Relaxed structures: RuGe

In RuGe, one Ru atom in 16 was replaced by Si, Se or Ir. All runs used one cell of 32 atoms, in which the atoms and the lattice relaxed.

RuGe (P213), relaxed in vdW-DF3-opt1 (Quantum ESPRESSO):
{"group": "P2_13", "cell": {"a": 4.849}, "sites": [["Ge", "4a", 0.0866, 0.0866, 0.0866], ["Ru", "4a", 0.1219, 0.6219, 0.8781]]}

RuGe (P213), relaxed in r2SCAN0 (our DFT code):
{"group": "P2_13", "cell": {"a": 4.805}, "sites": [["Ge", "4a", 0.0867, 0.0867, 0.0867], ["Ru", "4a", 0.1219, 0.6219, 0.8781]]}

Si substituting for Ru in RuGe (P213), 1 in 16, relaxed in r2SCAN (our DFT code):
{"group": "R3", "cell": {"a": 13.696, "c": 8.519}, "sites": [["Ge", "3a", 0, 0, 0.661], ["Ge", "9b", 0.003, 0.5053, 0.6686], ["Ge", "9b", 0.0501, 0.1896, 0.4634], ["Ge", "9b", 0.0552, 0.7007, 0.4485], ["Ge", "9b", 0.1399, 0.4419, 0.4419], ["Ge", "9b", 0.1501, 0.0249, 0.0921], ["Ru", "9b", 0.0006, 0.8744, 0.8771], ["Ru", "9b", 0.0054, 0.3772, 0.8715], ["Ru", "9b", 0.0066, 0.5073, 0.3765], ["Ru", "9b", 0.0364, 0.8468, 0.2235], ["Ru", "9b", 0.1731, 0.7134, 0.2173], ["Si", "3a", 0, 0, 0.2973]]}

Si substituting for Ru in RuGe (P213), 1 in 16, relaxed in PBEsol (our DFT code):
{"group": "R3", "cell": {"a": 13.627, "c": 8.462}, "sites": [["Ge", "3a", 0, 0, 0.6588], ["Ge", "9b", 0.0029, 0.505, 0.6675], ["Ge", "9b", 0.0508, 0.1926, 0.4616], ["Ge", "9b", 0.0543, 0.7005, 0.4481], ["Ge", "9b", 0.1405, 0.4429, 0.4429], ["Ge", "9b", 0.1485, 0.024, 0.0928], ["Ru", "9b", 0.0027, 0.8754, 0.8771], ["Ru", "9b", 0.0059, 0.5071, 0.3732], ["Ru", "9b", 0.008, 0.3785, 0.874], ["Ru", "9b", 0.0351, 0.8442, 0.2238], ["Ru", "9b", 0.1745, 0.7141, 0.2174], ["Si", "3a", 0, 0, 0.3055]]}

Si substituting for Ru in RuGe (P213), 1 in 16, relaxed in r2SCAN+D3(BJ) (our DFT code):
{"group": "R3", "cell": {"a": 13.623, "c": 8.467}, "sites": [["Ge", "3a", 0, 0, 0.6594], ["Ge", "9b", 0.0032, 0.5051, 0.6679], ["Ge", "9b", 0.0504, 0.1911, 0.4628], ["Ge", "9b", 0.0547, 0.7007, 0.448], ["Ge", "9b", 0.1403, 0.4424, 0.4426], ["Ge", "9b", 0.149, 0.0245, 0.0926], ["Ru", "9b", 0.0019, 0.875, 0.8771], ["Ru", "9b", 0.0061, 0.5071, 0.3744], ["Ru", "9b", 0.0068, 0.3779, 0.8731], ["Ru", "9b", 0.0359, 0.8454, 0.2237], ["Ru", "9b", 0.1741, 0.714, 0.2172], ["Si", "3a", 0, 0, 0.3024]]}

Se substituting for Ru in RuGe (P213), 1 in 16, spin-polarized, relaxed in r2SCAN (our DFT code):
{"group": "R3", "cell": {"a": 13.734, "c": 8.562}, "sites": [["Ge", "3a", 0, 0, 0.6594], ["Ge", "9b", 0.0541, 0.6988, 0.4512], ["Ge", "9b", 0.0548, 0.1961, 0.4657], ["Ge", "9b", 0.1404, 0.4432, 0.4401], ["Ge", "9b", 0.1503, 0.0227, 0.0865], ["Ge", "9b", 0.1652, 0.8307, 0.0024], ["Ru", "9b", 0.001, 0.8746, 0.8773], ["Ru", "9b", 0.0057, 0.3759, 0.8738], ["Ru", "9b", 0.0059, 0.5076, 0.3779], ["Ru", "9b", 0.0384, 0.8434, 0.2191], ["Ru", "9b", 0.1715, 0.7132, 0.2187], ["Se", "3a", 0, 0, 0.3023]]}

Se substituting for Ru in RuGe (P213), 1 in 16, spin-polarized, relaxed in PBEsol (our DFT code):
{"group": "R3", "cell": {"a": 13.654, "c": 8.504}, "sites": [["Ge", "3a", 0, 0, 0.6579], ["Ge", "9b", 0.0534, 0.6991, 0.4497], ["Ge", "9b", 0.0546, 0.198, 0.4626], ["Ge", "9b", 0.141, 0.4444, 0.4419], ["Ge", "9b", 0.1481, 0.0223, 0.0884], ["Ge", "9b", 0.165, 0.8309, 0.0016], ["Ru", "9b", 0.0031, 0.8754, 0.8773], ["Ru", "9b", 0.0048, 0.5068, 0.3747], ["Ru", "9b", 0.0082, 0.3772, 0.8776], ["Ru", "9b", 0.0375, 0.84, 0.2186], ["Ru", "9b", 0.1738, 0.7139, 0.2186], ["Se", "3a", 0, 0, 0.3093]]}

Se substituting for Ru in RuGe (P213), 1 in 16, spin-polarized, relaxed in r2SCAN+D3(BJ) (our DFT code):
{"group": "R3", "cell": {"a": 13.66, "c": 8.515}, "sites": [["Ge", "3a", 0, 0, 0.6583], ["Ge", "9b", 0.0536, 0.699, 0.4508], ["Ge", "9b", 0.0545, 0.1964, 0.4653], ["Ge", "9b", 0.1407, 0.4435, 0.4409], ["Ge", "9b", 0.1497, 0.0223, 0.0868], ["Ge", "9b", 0.1652, 0.8308, 0.0018], ["Ru", "9b", 0.0022, 0.8751, 0.8776], ["Ru", "9b", 0.0056, 0.5075, 0.376], ["Ru", "9b", 0.0071, 0.3765, 0.8752], ["Ru", "9b", 0.0377, 0.842, 0.2195], ["Ru", "9b", 0.1726, 0.7138, 0.2189], ["Se", "3a", 0, 0, 0.3035]]}

Ir substituting for Ru in RuGe (P213), 1 in 16, relaxed in r2SCAN (our DFT code):
{"group": "R3", "cell": {"a": 13.743, "c": 8.421}, "sites": [["Ge", "3a", 0, 0, 0.6663], ["Ge", "9b", 0.054, 0.6947, 0.4459], ["Ge", "9b", 0.0566, 0.1978, 0.445], ["Ge", "9b", 0.1386, 0.0254, 0.1097], ["Ge", "9b", 0.1408, 0.4454, 0.4448], ["Ge", "9b", 0.1661, 0.8325, 0.9978], ["Ir", "3a", 0, 0, 0.3742], ["Ru", "9b", 0.0001, 0.4999, 0.3734], ["Ru", "9b", 0.0012, 0.3758, 0.8751], ["Ru", "9b", 0.0014, 0.8756, 0.8756], ["Ru", "9b", 0.0402, 0.8324, 0.2085], ["Ru", "9b", 0.1673, 0.7085, 0.2106]]}

Ir substituting for Ru in RuGe (P213), 1 in 16, relaxed in PBEsol (our DFT code):
{"group": "R3", "cell": {"a": 13.672, "c": 8.378}, "sites": [["Ge", "3a", 0, 0, 0.6651], ["Ge", "9b", 0.0537, 0.6952, 0.4461], ["Ge", "9b", 0.056, 0.1981, 0.4456], ["Ge", "9b", 0.1383, 0.0248, 0.11], ["Ge", "9b", 0.1415, 0.4458, 0.4454], ["Ge", "9b", 0.1662, 0.8327, 0.9967], ["Ir", "3a", 0, 0, 0.3705], ["Ru", "9b", 0.0002, 0.5, 0.3709], ["Ru", "9b", 0.003, 0.3767, 0.8761], ["Ru", "9b", 0.003, 0.8763, 0.8765], ["Ru", "9b", 0.0394, 0.8307, 0.2096], ["Ru", "9b", 0.1695, 0.7095, 0.2111]]}

Ir substituting for Ru in RuGe (P213), 1 in 16, relaxed in vdW-DF3-opt1 (Quantum ESPRESSO):
{"group": "R3", "cell": {"a": 13.728, "c": 8.413}, "sites": [["Ge", "3a", 0, 0, 0.666], ["Ge", "9b", 0.0539, 0.6949, 0.446], ["Ge", "9b", 0.0564, 0.198, 0.4452], ["Ge", "9b", 0.1386, 0.0251, 0.1097], ["Ge", "9b", 0.141, 0.4456, 0.4451], ["Ge", "9b", 0.1662, 0.8324, 0.9975], ["Ir", "3a", 0, 0, 0.3725], ["Ru", "9b", 0.0002, 0.4999, 0.3726], ["Ru", "9b", 0.0018, 0.3762, 0.8754], ["Ru", "9b", 0.002, 0.8758, 0.876], ["Ru", "9b", 0.0399, 0.8317, 0.2089], ["Ru", "9b", 0.1682, 0.7089, 0.2109]]}

Ir substituting for Ru in RuGe (P213), 1 in 16, relaxed in r2SCAN+D3(BJ) (our DFT code):
{"group": "R3", "cell": {"a": 13.672, "c": 8.378}, "sites": [["Ge", "3a", 0, 0, 0.6656], ["Ge", "9b", 0.0539, 0.695, 0.446], ["Ge", "9b", 0.0562, 0.198, 0.4454], ["Ge", "9b", 0.1384, 0.025, 0.1099], ["Ge", "9b", 0.1412, 0.4457, 0.4451], ["Ge", "9b", 0.1661, 0.8326, 0.9972], ["Ir", "3a", 0, 0, 0.3721], ["Ru", "9b", 0.0002, 0.5, 0.3719], ["Ru", "9b", 0.0022, 0.3764, 0.8757], ["Ru", "9b", 0.0024, 0.8761, 0.8761], ["Ru", "9b", 0.0397, 0.8314, 0.2092], ["Ru", "9b", 0.1685, 0.7091, 0.2109]]}
